Relaxed structures: Ba2SnBi2

In Ba2SnBi2, one Ba atom in 12 (7-fold site) was replaced by Sr or La. All runs used one cell of 30 atoms, in which the atoms and the lattice relaxed.

Ba2SnBi2 (Cc), relaxed in r2SCAN:
{"group": "Cc", "cell": {"a": 4.73, "b": 22.735, "c": 7.565, "beta": 90.01}, "sites": [["Ba", "4a", 0, 0.1945, 0.8302], ["Ba", "4a", 0, 0.0351, 0.5004], ["Bi", "4a", 0, 0.4214, 0.3315], ["Bi", "4a", 0.5, 0.314, 0.8081], ["Sn", "4a", 0.5, 0.1079, 0.2104]]}

Ba2SnBi2 (Cc), relaxed in PBEsol:
{"group": "Cc", "cell": {"a": 4.693, "b": 22.199, "c": 7.414, "beta": 90.01}, "sites": [["Ba", "4a", 0.4999, 0.4671, 0.0005], ["Ba", "4a", 0.5, 0.3046, 0.6672], ["Bi", "4a", 0.0001, 0.1855, 0.6865], ["Bi", "4a", 0.4999, 0.0794, 0.1765], ["Sn", "4a", 0.0001, 0.3939, 0.2887]]}

Ba2SnBi2 (started in Cc), relaxed in HSE06:
{"group": "Cmc2_1", "cell": {"a": 4.711, "b": 22.72, "c": 7.551}, "sites": [["Ba", "4a", 0, 0.0357, 0.0003], ["Ba", "4a", 0, 0.1941, 0.3298], ["Bi", "4a", 0, 0.186, 0.8072], ["Bi", "4a", 0, 0.4219, 0.8326], ["Sn", "4a", 0, 0.3919, 0.2107]]}

Ba2SnBi2 (Cc), relaxed in HISS+SOC:
{"group": "Cc", "cell": {"a": 4.71, "b": 22.668, "c": 7.539, "beta": 90.01}, "sites": [["Ba", "4a", 0, 0.1939, 0.8325], ["Ba", "4a", 0.4999, 0.464, 0.9978], ["Bi", "4a", 0, 0.1865, 0.3089], ["Bi", "4a", 0, 0.4219, 0.3318], ["Sn", "4a", 0.5, 0.1089, 0.2095]]}

Sr substituting for Ba (7-fold site) in Ba2SnBi2 (Cc), 1 in 12, relaxed in r2SCAN:
30
Lattice="-4.7221 -0.0353 7.5389 -9.4422 0.0338 -7.5377 7.081 -11.3436 0.0498" pbc="T T T"
Sn -4.719 -8.911 -5.951
Bi -2.365 -7.115 -5.195
Ba -4.694 -4.369 -5.031
Bi -7.083 -1.781 -5.037
Ba -2.349 -10.534 -3.731
Sn -7.081 -2.445 -2.167
Sn -2.363 -2.453 -2.121
Bi -9.43 -4.235 -1.424
Bi -4.732 -4.23 -1.421
Bi -0.006 -4.243 -1.408
Bi -4.738 -9.587 -1.299
Ba -7.079 -6.935 -1.27
Ba -2.371 -6.937 -1.263
Bi 0.001 -9.559 -1.227
Ba 2.367 -6.932 -1.249
Ba -9.436 -0.792 0.012
Ba -4.719 -0.781 0.024
Ba -0.009 -0.783 -0.006
Sn -4.736 -8.922 1.575
Sn 0.012 -8.92 1.64
Bi -2.376 -7.144 2.346
Bi 2.38 -7.152 2.369
Ba -4.726 -4.41 2.521
Ba -0.024 -4.411 2.505
Bi -7.042 -1.721 2.577
Bi -2.401 -1.727 2.581
Ba -2.377 -10.558 3.807
Sr 2.361 -10.475 3.801
Sn -2.363 -2.492 5.423
Bi 0.012 -9.611 6.24

Sr substituting for Ba (7-fold site) in Ba2SnBi2 (Cc), 1 in 12, relaxed in PBEsol:
30
Lattice="-4.6875 -0.0378 7.3948 -9.3722 0.0365 -7.393 7.0288 -11.0754 0.0537" pbc="T T T"
Sn -4.681 -8.735 -5.825
Bi -2.346 -6.95 -5.054
Bi -7.03 -1.755 -5.006
Ba -4.655 -4.279 -4.918
Ba -2.32 -10.323 -3.663
Sn -7.028 -2.351 -2.128
Sn -2.345 -2.359 -2.07
Bi -9.357 -4.127 -1.359
Bi -4.7 -4.124 -1.359
Bi -4.698 -9.351 -1.324
Bi -0.006 -4.136 -1.342
Bi 0.002 -9.315 -1.248
Ba -7.026 -6.76 -1.223
Ba -2.356 -6.755 -1.215
Ba 2.351 -6.751 -1.201
Ba -9.36 -0.73 0.005
Ba -4.687 -0.724 0.009
Ba -0.013 -0.723 -0.006
Sn -4.701 -8.745 1.553
Sn 0.009 -8.741 1.628
Bi -2.363 -6.978 2.343
Bi 2.366 -6.989 2.365
Ba -4.693 -4.32 2.494
Ba -0.026 -4.326 2.478
Bi -6.991 -1.689 2.476
Bi -2.383 -1.698 2.479
Ba -2.37 -10.348 3.728
Sr 2.344 -10.279 3.728
Sn -2.347 -2.398 5.333
Bi 0.008 -9.376 6.07

Sr substituting for Ba (7-fold site) in Ba2SnBi2 (Cc), 1 in 12, relaxed in HSE06:
30
Lattice="-4.704 -0.0336 7.5249 -9.4076 0.0323 -7.5247 7.0548 -11.3351 0.0478" pbc="T T T"
Sn -4.701 -8.9 -5.939
Bi -2.357 -7.112 -5.195
Ba -4.678 -4.359 -5.027
Bi -7.057 -1.77 -5.024
Ba -2.339 -10.514 -3.727
Sn -7.054 -2.447 -2.165
Sn -2.355 -2.454 -2.117
Bi -9.394 -4.229 -1.43
Bi -4.714 -4.223 -1.426
Bi -0.006 -4.236 -1.413
Bi -4.717 -9.59 -1.289
Ba -7.053 -6.941 -1.275
Ba -2.362 -6.939 -1.265
Bi 0.001 -9.561 -1.218
Ba 2.357 -6.935 -1.249
Ba -9.399 -0.804 0.009
Ba -4.703 -0.791 0.024
Ba -0.009 -0.794 -0.008
Sn -4.718 -8.908 1.573
Sn 0.011 -8.908 1.639
Bi -2.366 -7.139 2.334
Bi 2.372 -7.148 2.358
Ba -4.708 -4.397 2.512
Ba -0.023 -4.398 2.495
Bi -7.018 -1.71 2.578
Bi -2.39 -1.716 2.581
Ba -2.369 -10.537 3.798
Sr 2.352 -10.467 3.798
Sn -2.354 -2.492 5.412
Bi 0.01 -9.612 6.236

Sr substituting for Ba (7-fold site) in Ba2SnBi2 (Cc), 1 in 12, relaxed in HISS+SOC:
30
Lattice="-4.7026 -0.0327 7.5109 -9.4026 0.0316 -7.5093 7.0518 -11.3172 0.0457" pbc="T T T"
Sn -4.702 -8.863 -5.935
Bi -2.356 -7.089 -5.171
Ba -4.677 -4.349 -4.996
Bi -7.053 -1.763 -5.016
Ba -2.342 -10.49 -3.74
Sn -7.05 -2.464 -2.164
Sn -2.354 -2.474 -2.123
Bi -9.39 -4.235 -1.411
Bi -4.712 -4.23 -1.408
Bi -0.005 -4.241 -1.396
Bi -4.717 -9.573 -1.294
Ba -7.05 -6.932 -1.251
Bi 0.002 -9.549 -1.224
Ba -2.361 -6.933 -1.244
Ba 2.357 -6.928 -1.231
Ba -9.399 -0.81 -0.009
Ba -4.699 -0.798 0.007
Ba -0.008 -0.801 -0.028
Sn -4.716 -8.873 1.563
Sn 0.015 -8.872 1.623
Bi -2.362 -7.116 2.342
Bi 2.369 -7.119 2.362
Ba -4.706 -4.387 2.528
Ba -0.021 -4.387 2.511
Bi -7.016 -1.709 2.566
Bi -2.388 -1.717 2.568
Ba -2.364 -10.512 3.771
Sr 2.351 -10.438 3.768
Sn -2.352 -2.512 5.391
Bi 0.011 -9.595 6.219

La substituting for Ba (7-fold site) in Ba2SnBi2 (Cc), 1 in 12, relaxed in r2SCAN:
30
Lattice="-4.7457 -0.0568 7.5011 -9.4966 0.0563 -7.5044 7.1207 -11.255 0.0855" pbc="T T T"
Sn -4.769 -8.843 -5.93
Bi -2.385 -7.119 -5.145
Ba -4.672 -4.303 -4.982
Bi -7.122 -1.815 -5.04
Ba -2.295 -10.484 -3.68
Sn -7.118 -2.437 -2.151
Sn -2.34 -2.444 -2.068
Bi -4.817 -9.506 -1.401
Bi -9.488 -4.174 -1.397
Bi -4.742 -4.165 -1.397
Bi -0.019 -4.235 -1.367
Bi 0.007 -9.475 -1.167
Ba -2.395 -6.884 -1.236
Ba 2.382 -6.856 -1.218
Ba -7.113 -6.803 -1.231
Ba -9.503 -0.765 0.014
Ba -0.014 -0.755 0.023
Ba -4.733 -0.745 0.001
Sn -4.788 -8.882 1.505
Sn 0.068 -8.841 1.7
Bi -2.408 -7.177 2.357
Bi 2.43 -7.123 2.429
Ba -4.75 -4.382 2.531
Ba -0.067 -4.383 2.521
Bi -7.029 -1.635 2.604
Bi -2.467 -1.65 2.633
Ba -2.442 -10.515 3.813
La 2.367 -10.359 3.781
Sn -2.414 -2.518 5.461
Bi 0.055 -9.536 6.143

La substituting for Ba (7-fold site) in Ba2SnBi2 (Cc), 1 in 12, relaxed in PBEsol:
30
Lattice="-4.6976 -0.0583 7.3623 -9.4033 0.0602 -7.3675 7.0519 -11.0057 0.0902" pbc="T T T"
Sn -4.73 -8.69 -5.801
Bi -2.361 -6.975 -5.007
Bi -7.049 -1.798 -5.023
Ba -4.617 -4.22 -4.881
Ba -2.259 -10.297 -3.611
Sn -7.043 -2.338 -2.124
Sn -2.31 -2.336 -2.031
Bi -4.761 -9.285 -1.424
Bi -9.391 -4.064 -1.344
Bi -4.692 -4.061 -1.346
Bi -0.02 -4.134 -1.31
Bi 0.009 -9.24 -1.182
Ba -2.375 -6.715 -1.188
Ba 2.364 -6.686 -1.159
Ba -7.04 -6.643 -1.184
Ba -9.399 -0.698 0.009
Ba -4.686 -0.68 -0.011
Ba -0.019 -0.689 0.03
Sn -4.732 -8.726 1.481
Sn 0.062 -8.686 1.697
Bi -2.389 -7.024 2.36
Bi 2.405 -6.963 2.44
Ba -4.706 -4.301 2.496
Ba -0.072 -4.302 2.49
Bi -6.96 -1.612 2.492
Bi -2.442 -1.627 2.529
Ba -2.426 -10.331 3.744
La 2.345 -10.187 3.713
Sn -2.395 -2.413 5.37
Bi 0.054 -9.314 5.986

La substituting for Ba (7-fold site) in Ba2SnBi2 (Cc), 1 in 12, relaxed in HSE06:
30
Lattice="-4.7411 -0.0562 7.4746 -9.4922 0.0546 -7.4809 7.1155 -11.2351 0.0854" pbc="T T T"
Sn -4.774 -8.818 -5.914
Bi -2.385 -7.123 -5.13
Ba -4.67 -4.296 -4.966
Bi -7.119 -1.806 -5.021
Ba -2.291 -10.44 -3.677
Sn -7.114 -2.437 -2.146
Sn -2.349 -2.439 -2.062
Bi -4.816 -9.504 -1.403
Bi -9.482 -4.175 -1.391
Bi -4.743 -4.17 -1.395
Bi -0.019 -4.222 -1.358
Bi 0.008 -9.472 -1.16
Ba -2.391 -6.884 -1.228
Ba 2.378 -6.857 -1.214
Ba -7.112 -6.805 -1.219
Ba -9.494 -0.777 0.008
Ba -4.735 -0.761 -0.001
Ba -0.018 -0.769 0.014
Sn -4.785 -8.855 1.491
Sn 0.073 -8.813 1.698
Bi -2.405 -7.175 2.342
Bi 2.428 -7.113 2.421
Ba -4.746 -4.371 2.524
Ba -0.069 -4.372 2.515
Bi -7.024 -1.619 2.601
Bi -2.465 -1.63 2.634
Ba -2.44 -10.471 3.79
La 2.37 -10.305 3.759
Sn -2.404 -2.51 5.447
Bi 0.054 -9.538 6.119
